Relaxed structures: MgZn4O5

One point defect at a time was put into MgZn4O5: Zn vacancy (site 1 of 2); Zn vacancy (site 2 of 2). The perfect cell has 30 atoms. Its lattice was held, and the atoms relaxed.

A neutral Zn vacancy (site 1 of 2) in MgZn4O5 (Imm2), 30-atom cell, spin-polarized, relaxed in PBEsol (VASP):
29
Lattice="-3.2333 0 -4.5439 -6.4665 0 4.5439 1.6166 8.0618 2.2719" pbc="T T T"
O -3.242 1.634 -3.388
Zn -4.872 1.617 -2.254
O -4.836 0.001 -1.132
O -4.851 3.237 -1.112
O -1.616 3.254 -1.132
O -1.63 6.462 -1.138
Mg -6.454 0.003 -0.025
Zn -6.483 3.193 0.003
Zn -3.239 3.212 0.031
Zn -3.241 6.462 -0.006
O -6.643 1.619 1.032
O -3.051 1.613 1.025
O -6.451 4.82 1.14
O -3.236 4.849 1.136
O -0.009 4.851 1.142
O -0.004 8.055 1.125
O -6.469 7.84 1.253
Zn -8.071 1.617 2.285
Zn -4.845 4.818 2.277
Zn -1.62 4.829 2.275
Zn -8.08 4.861 2.266
Mg -1.618 8.054 2.26
O -4.829 6.445 3.398
O -1.618 6.439 3.396
O -4.855 3.379 3.518
Mg -6.471 0.029 4.522
Zn -6.46 3.217 4.538
Zn -6.455 6.457 4.516
Zn -3.231 6.451 4.538

A neutral Zn vacancy (site 2 of 2) in MgZn4O5 (Imm2), 30-atom cell, spin-polarized, relaxed in PBEsol (VASP):
29
Lattice="-3.2333 0 -4.5439 -6.4665 0 4.5439 1.6166 8.0618 2.2719" pbc="T T T"
O -3.242 1.432 -3.291
Zn -4.841 1.627 -2.283
Zn -1.637 1.635 -2.283
Zn -1.626 4.814 -2.263
O -1.609 0.006 -1.153
O -1.755 3.224 -1.224
O -4.856 3.223 -1.1
O -1.605 6.454 -1.146
Mg -6.478 0.007 -0.018
Zn -6.496 3.226 0.031
Zn -3.203 3.225 0.023
Zn -3.228 6.466 -0.018
O -6.468 1.602 1.142
O -3.227 1.593 1.123
O -3.227 4.853 1.14
O -3.25 8.056 1.148
O -6.466 4.847 1.155
O 0 5.018 1.256
Mg -1.613 8.05 2.234
Zn -4.853 1.621 2.275
Zn -4.855 4.825 2.3
Zn -1.604 4.811 2.272
O -4.685 3.219 3.309
O -4.852 6.462 3.395
O -1.625 6.453 3.408
Mg -6.463 0.006 4.497
Zn -6.467 6.442 4.529
Zn -3.237 6.446 4.535
O -3.229 8.056 5.668
